HfIrRhNi (Pmmm)

The starting structure is a calculated one from the Alexandria database (agm005214741).

How was it computed?
r2SCAN: meta-GGA DFT (our DFT code), gave the structure
PBEsol: plane-wave DFT (our DFT code), relaxed for itself

Computing times, on virtual CPUs of a shared AMD EPYC server
Method | k-points | One run
r2SCAN (our DFT code) | 10×10×10 | 75 s on 1 CPU
PBEsol (our DFT code) | 10×10×10 | 48 s on 1 CPU
r2SCAN+rVV10 (VASP) | 10×10×10 | not given
mBEEF (VASP) | 10×10×10 | not given
HSEsol (our DFT code) | 8×8×8 | 55 s on 4 CPUs
HSE06 (our DFT code) | 8×8×8 | 51 s on 4 CPUs
RPA@r2SCAN (VASP) | n/a | not given
One run is the wall time to compute the 4-atom cell from scratch, at fixed geometry with those k-points, plus any analysis of its bands, orbitals and charges, which differs between methods. The RPA's time for a cell covers about twenty starts of its program, on the primitive cell and several k-meshes, which count as one run.

The properties listed below are for a state with no moment on Ni. The plasma energy is the unscreened one, from the bands' slopes on the Fermi surface, which was sampled on a fine grid of its own, and not on the k-mesh. It is not the plasmon's energy, which is shifted by transitions between bands. Among metals that have been measured, Drude fits to optical data mostly come within 10% of such values for simple and noble metals. They are up to about 40% lower for transition metals and their compounds, and lower still for strongly correlated ones. The mean over directions is a root mean square. Spin-orbit coupling can matter with Hf and Ir: in tests on metals with 5d elements, it lowered the plasma energy by 5% typically and 17% at most. The resistivity is only the part that phonons cause in a perfect, ordered crystal, by the Boltzmann equation with harmonic phonons and no thermal expansion. In tests, half of 74 compounds measured 1.1 to 2 times r2SCAN's value, or 1.2 to 2.1 times PBEsol's, in part from their defects. A quarter measured more, carbides often several times as much, and a few about a third less than was computed. Spin-orbit coupling is left out, and can matter with Hf or Ir: in tests with Ta, W, Re, Ir and Pt, leaving it out put the resistivity 4 to 36% low. The mean over directions is the inverse of the mean conductivity, and is near a polycrystal's value.

Where are the atoms?
The crystal is orthorhombic (Pmmm). Its primitive cell in fractional coordinates:
a, b, c = 3.757, 3.904, 3.93 Å; α, β, γ = 90°, 90°, 90°
Ni 0 0.5 0.5
Rh 0.5 0.5 0
Hf 0 0 0
Ir 0.5 0 0.5

What does the calculation predict?
Property | r2SCAN | PBEsol
Formation energy (eV/atom) | −0.701 | −0.667
Volume per atom (Å³) | 14.41 | 14.20
Resistivity from phonons at 300 K (mean over directions), in μΩ cm | 14.5 | 13.9
Drude plasma energy (mean over directions), in eV | 5.15 | 5.17

It has no band gap in r2SCAN, and the states at the Fermi level are mainly Ni d, Rh d and Ir d. It has none in HSEsol or HSE06 either.

What is known of its stability?
At 0 K, r2SCAN finds no imaginary vibration in a supercell of 144 atoms. The RPA's numerical error is about 5 meV per atom in a crystal with a clear gap and 15 in one without, or at times three times that, so it doesn't resolve smaller differences. Its formation energies count from magnetic elements whose own energies can be 0.1 to 0.2 eV per atom off. In RPA@r2SCAN (VASP), at the r2SCAN geometry, this crystal's formation energy from the elements is −0.686 eV/atom.